WMoP3Sb (Cm)

WMoP3Sb was derived from WMoP3As (Cm; itself made from WP2 by substitution) by replacing As by Sb.

Method
VASP relaxed the cell in r2SCAN, with PBE PAW potentials (P, Mo_sv, Sb, W_sv), a 520 eV cutoff, Gaussian smearing of 0.1 eV. A copy was also relaxed with PBEsol (Quantum ESPRESSO) and the machine-learned potential PET-MAD-S 1.6.

Computing times, on virtual CPUs of a shared Intel Xeon server
Method | k-points | One run
r2SCAN (VASP) | 12×12×7 | not given
PBEsol (Quantum ESPRESSO) | 12×12×7 | 5 min on 16 CPUs
TPSS (VASP) | 12×12×7 | not given
PET-MAD-S 1.6 | n/a | under 1 s on 1 CPU
One run is the wall time to compute the 6-atom cell from scratch, at fixed geometry with those k-points, plus any analysis of its bands, orbitals and charges, which differs between methods.

The formation energy's elemental references include orthorhombic P. The density of states is a broadened average over interpolated bands, and can be 20% or more from the value at the Fermi level itself. The k-mesh alone can make changes of about 3% in the density of states, so its trend here is hardly resolved.

Structure
The crystal is monoclinic (Cm). Its primitive cell in POSCAR format:
WMoP3Sb
1.0
5.8332 1.6155 0.1069
5.8332 -1.6155 0.1069
-0.096 0 -5.2318
P Sb Mo W
3 1 1 1
Direct
0.9401 0.9401 0.6384
0.0675 0.0675 0.1147
0.1956 0.1956 0.8019
0.7938 0.7938 0.2948
0.5879 0.5879 0.5041
0.4152 0.4152 0.9802

Properties
Method | Formation energy (eV/atom) | Volume per atom (Å³) | Bulk modulus (GPa) | Density of states at E_F (states/eV per atom)
r2SCAN | −0.242 | 16.43 | n/a | 0.16
PBEsol | −0.321 | 16.04 | n/a | 0.18
PET-MAD-S 1.6 | −0.250 | 16.46 | 149 | n/a

It has no band gap in r2SCAN, and the states at the Fermi level are mainly Mo d and W d. Local-orbital BLYP in the program SIESTA disagrees on the formation energy, giving −0.068 eV/atom.

Stability
At 0 K, PET-MAD-S 1.6 finds no imaginary vibration in a supercell of 48 atoms.